Crystal record: LaTlInSbSe4 (P2/m)

This crystal was built from LaIn2BiSe4 (P2/m) by replacing 50% of the In by Tl in an ordered pattern, then replacing Bi by Sb.

VASP relaxed the cell in r2SCAN, with PBE PAW potentials (Se, In_d, Sb, La, Tl_d), a 450 eV cutoff, Gaussian smearing of 0.1 eV. That geometry also served for RPA@r2SCAN (VASP). A copy was also relaxed with the hybrid r2SCAN0 (VASP) and PBEsol (VASP).

Computing times, on virtual CPUs of a shared Intel Xeon server
Method | k-points | One run
r2SCAN (VASP) | 5×8×5 | 5.8 min on 2 CPUs
PBEsol (VASP) | 5×8×5 | 3.2 min on 2 CPUs
SCAN (VASP) | 5×8×5 | 7.8 min on 2 CPUs
TM (VASP) | 5×8×5 | 1.7 min on 8 CPUs
r2SCAN0 (VASP) | 2×4×2 | 2.6 min on 16 CPUs
RPA@r2SCAN (VASP) | n/a | 8.5 h on 16 CPUs
One run is the wall time to compute the 8-atom cell from scratch, at fixed geometry with those k-points, plus any analysis of its bands, orbitals and charges, which differs between methods. Semilocal runs correct the energies, forces and stresses of r2SCAN0 (VASP) for a coarse k-mesh, and a single run's time leaves them out. The RPA's time for a cell covers about twenty starts of its program, on the primitive cell and several k-meshes, which count as one run.

Spin-orbit coupling is left out of the properties listed below, though the crystal holds Sb and Tl. The RPA's numerical error is about 5 meV per atom in a crystal with a clear gap and 15 in one without, or at times three times that, so it doesn't resolve smaller differences. r2SCAN0 is a global hybrid on r2SCAN. r2SCAN0 typically makes a semiconductor's gap 0.7 eV too wide.

The crystal is monoclinic (P2/m). Its primitive cell in extended XYZ format, in Å:
8
Lattice="-2.3613 7.0821 0 0 0 4.2824 8.0015 0.0689 0" pbc="T T T"
Se 5.674 1.985 0
Se -0.034 5.166 0
Se 1.125 1.775 2.141
Se 4.515 5.376 2.141
Tl 4.001 0.034 2.141
In 2.82 3.575 0
La 0 0 0
Sb -1.181 3.541 2.141

La has 6 Se at 3.00 to 3.01 Å; Tl has 6 Se at 3.35 to 3.36 Å; In has 6 Se at 3.27 Å.

At 0 K, the machine-learned potential PET-MAD-S 1.6 finds it unstable, with imaginary vibration at the zone centre (down to 54i cm⁻¹).

Property | r2SCAN | r2SCAN0 | PBEsol | RPA@r2SCAN
Band gap (eV) | 0.22 | 1.17 | 0.00 | n/a
Formation energy (eV/atom) | −0.962 | n/a | −0.807 | −0.903
Volume per atom (Å³) | 30.42 | 30.19 | 28.99 | n/a

r2SCAN in the program GPAW has no result, as it didn't converge within the allowed steps.